Crystal record: CuPt3Co4O8 (R-3m)

This crystal was modelled from PtCoO2 (R-3m) by replacing 25% of the Pt by Cu in an ordered pattern.

How was it computed?
We optimised the atoms and lattice with plane-wave r2SCAN in VASP, keeping the symmetry. For comparison we relaxed it with PBEsol (VASP) and the machine-learned potential PET-OMAD-S.

Computing times, on virtual CPUs of a shared Intel Xeon server
Method | k-points | One run
r2SCAN (VASP) | 7×7×7 | not given
r2SCAN (GPAW) | 7×7×7 | 13 min on 8 CPUs
PBEsol (VASP) | 7×7×7 | not given
OFR2 (VASP) | 7×7×7 | not given
PET-OMAD-S | n/a | under 1 s on 1 CPU
PBEsol+DMFT (w2dynamics) | 8×8×8 | not given
One run is the wall time to compute the 16-atom cell from scratch, at fixed geometry with those k-points, plus any analysis of its bands, orbitals and charges, which differs between methods. DMFT's k-points and times are for primitive cells, which can have fewer atoms, and one run covers its bands and all the iterations of its loop.

In a related crystal, the density of states within 0.4 eV of E_F still moved on a denser k-mesh. The properties listed below are for a state with no moment on Co. The density of states is a broadened average over interpolated bands, and can be 20% or more from the value at the Fermi level itself.

What does the calculation predict?
Property | Method and value
Formation energy (eV/atom) | r2SCAN gives −1.096, PBEsol gives −0.936
Volume per atom (Å³) | r2SCAN gives 10.14, PBEsol gives 9.97, PET-OMAD-S gives 9.93
Bulk modulus (GPa) | PET-OMAD-S gives 241
Density of states within 0.4 eV of E_F (states/eV per atom) | r2SCAN gives 0.20, PBEsol gives 0.42

It has no band gap in r2SCAN, and the states at the Fermi level are mainly Pt d and Cu d. The hybrid HSE06 in the program VASP has no result, as it failed a test of convergence. Dynamical mean-field theory (PBEsol+DMFT in w2dynamics; U = 8.1 eV and J = 0.88 eV on Co d; U = 9.4 eV and J = 0.98 eV on Cu d; a static U of 8 eV on O p) describes the paramagnet at 600 K. Such results depend on U and J, and some true Mott insulators stay metals. The paramagnet is a Fermi liquid. It has a mass enhancement of 1.0 and no large unscreened d moment.

What is known of its stability?
At 0 K, PET-OMAD-S finds no imaginary vibration at the zone centre. Its r2SCAN energy of mixing from PtCoO2 and CuCoO2 in the R-3m structure is +10 meV/atom.

Where are the atoms?
{"space_group": "R-3m (No. 166, hexagonal axes)", "abc_angstrom": [5.624, 5.624, 17.778], "angles": [90, 90, 120], "sites": [["O", "6c", 0, 0, 0.1102], ["O", "18h", 0.5002, 0.0003, 0.1122], ["Co", "9d", 0, 0.5, 0.5], ["Co", "3b", 0, 0, 0.5], ["Cu", "3a", 0, 0, 0], ["Pt", "9e", 0, 0.5, 0]]}